Relaxed structures: NbCo2

In NbCo2, every Co atom was replaced by Ni, Ru or Rh. Each began in the structure of NbCo2, and the atoms and the lattice relaxed within its symmetry.

NbCo2 (P63/mmc), spin-polarized, relaxed in r2SCAN (VASP):
{"group": "P6_3/mmc", "cell": {"a": 4.787, "c": 7.892}, "sites": [["Co", "2a", 0, 0, 0], ["Co", "6h", 0.1692, 0.3383, 0.75], ["Nb", "4f", "1/3", "2/3", 0.0599]]}

NbNi2 (P63/mmc), relaxed in r2SCAN (VASP):
{"group": "P6_3/mmc", "cell": {"a": 4.761, "c": 7.748}, "sites": [["Nb", "4f", "1/3", "2/3", 0.0554], ["Ni", "2a", 0, 0, 0], ["Ni", "6h", 0.1685, 0.337, 0.75]]}

NbRu2 (P63/mmc), unstable to distortion according to a learned potential, relaxed in PBEsol (VASP):
{"group": "P6_3/mmc", "cell": {"a": 5.054, "c": 8.185}, "sites": [["Nb", "4f", "1/3", "2/3", 0.0682], ["Ru", "2a", 0, 0, 0], ["Ru", "6h", 0.1727, 0.3454, 0.75]]}

NbRh2 (P63/mmc), unstable to distortion according to a learned potential, relaxed in PBEsol (VASP):
{"group": "P6_3/mmc", "cell": {"a": 5.06, "c": 8.194}, "sites": [["Nb", "4f", "1/3", "2/3", 0.0751], ["Rh", "2a", 0, 0, 0], ["Rh", "6h", 0.1698, 0.3397, 0.75]]}

NbRh2 (P63/mmc), held on the lattice of NbCo2, relaxed in r2SCAN (VASP):
{"group": "P6_3/mmc", "cell": {"a": 4.787, "c": 7.891}, "sites": [["Nb", "4f", "1/3", "2/3", 0.0691], ["Rh", "2a", 0, 0, 0], ["Rh", "6h", 0.1698, 0.3397, 0.75]]}

NbRh2 (P63/mmc), held on the lattice of NbCo2, relaxed in PBEsol (VASP):
{"group": "P6_3/mmc", "cell": {"a": 4.704, "c": 7.642}, "sites": [["Nb", "4f", "1/3", "2/3", 0.0687], ["Rh", "2a", 0, 0, 0], ["Rh", "6h", 0.1704, 0.3409, 0.75]]}
